Orthorhombic K3Ni2O4 from first principles

The starting structure is Materials Project mp-27565.

Method
VASP relaxed the atoms and the lattice in PBE+U, with PBE PAW potentials (O, K_sv, Ni_pv), a 520 eV cutoff, Gaussian smearing of 0.05 eV, U = 6.2 eV on Ni d and 5×5×2 k-points along the computed cell's own vectors. r2SCAN was run once at that geometry, with no U, from the same starting spins. The spins are collinear and spin–orbit coupling is left out, so no moment has an orbital part. An atom's moment is the part within a sphere round it, so the atoms' moments needn't add up to the cell's. In a test, such moments on V to Ni lay typically 0.2 to 0.4 μB from measured ordered moments. In a test, a search of spin orders like the one below ended with antiparallel spins for three in four known antiferromagnets, and with parallel ones for seven in eight ferromagnets.

Computing times, on virtual CPUs of a shared server
Method | k-points | Work | Runs | Total CPU time
PBE+U (VASP) | 5×5×2 | 1 cell of 18 atoms, relaxed | 14 | 16 h
r2SCAN (VASP) | 5×5×2 | 1 cell of 18 atoms, fixed geometry | 1 | 65 min
A total includes any relaxation, mostly from another method's geometry, and further runs for band edges, spin states, other properties or references, whose cells and meshes can differ.

The PBE+U formation energy is against the pure elements, each relaxed by the same method but with no U on Ni. It includes the fitted corrections of Wang et al. (2021) that the Materials Project uses: −0.687 eV for each O and −2.541 eV for each Ni. In a test on known compounds, such values lay typically 0.05 eV per atom from measured enthalpies, and over 0.18 in one case of ten. It doesn't show whether the crystal is stable against other compounds.

Structure
The crystal is orthorhombic (Cmcm). Its 18-atom cell in fractional coordinates:
a, b, c = 5.501, 5.501, 10.742 Å; α, β, γ = 90°, 90°, 112.23°
O 0.364 0.2312 0.6149
O 0.364 0.2312 0.8851
O 0.7688 0.636 0.6149
O 0.2312 0.364 0.1149
O 0.636 0.7688 0.3851
O 0.7688 0.636 0.8851
O 0.2312 0.364 0.3851
O 0.636 0.7688 0.1149
K 0.7991 0.2009 0.25
K 0.2009 0.7991 0.75
K 0.8505 0.1495 0.5721
K 0.1495 0.8505 0.0721
K 0.1495 0.8505 0.4279
K 0.8505 0.1495 0.9279
Ni 0.566 0.434 0.75
Ni 0.5 0.5 0.5
Ni 0.5 0.5 0
Ni 0.434 0.566 0.25

Spin moments in μB, in the same order of atoms:
PBE+U: 0.00 0.00 0.00 0.00 0.00 0.00 0.00 0.00 0.00 0.00 0.00 0.00 0.00 0.00 0.00 1.04 −1.04 0.00
r2SCAN: 0.05 −0.05 0.05 −0.05 0.05 −0.05 0.05 −0.05 0.00 0.00 0.00 0.00 0.00 0.00 0.00 0.52 −0.52 0.00

Results
Net spin moment of the 18-atom cell: PBE+U gives 0.00 μB, r2SCAN gives 0.00 μB
Formation energy: PBE+U gives −1.314 eV/atom
Volume: PBE+U gives 16.71 Å³ per atom

In PBE+U the state given has antiparallel spins that cancel, and a gap at the computed k-points. Its spins started with sizes of 1 μB on some of the Ni. The crystal was first relaxed from a start with parallel spins, and one other pattern of signs was then tried at that geometry. That lay 10 meV per atom of Ni below the first state, so it was relaxed in its turn and is the one given. The first had parallel spins, with a net moment of 2.00 μB for this cell. So small a difference leaves the true order open. The relaxation kept the symmetry of the atoms and their starting spins. Any distortions of under 0.02 Å were then averaged out. r2SCAN reached another spin state than PBE+U did.

Experiment
The measured lattice constant a is 6.04 Å (Zentgraf et al., 1980), while PBE+U gives 6.133 Å. The measured lattice constant b is 9.04 Å (Zentgraf et al., 1980), while PBE+U gives 9.133 Å. The measured lattice constant c is 10.56 Å (Zentgraf et al., 1980), while PBE+U gives 10.742 Å.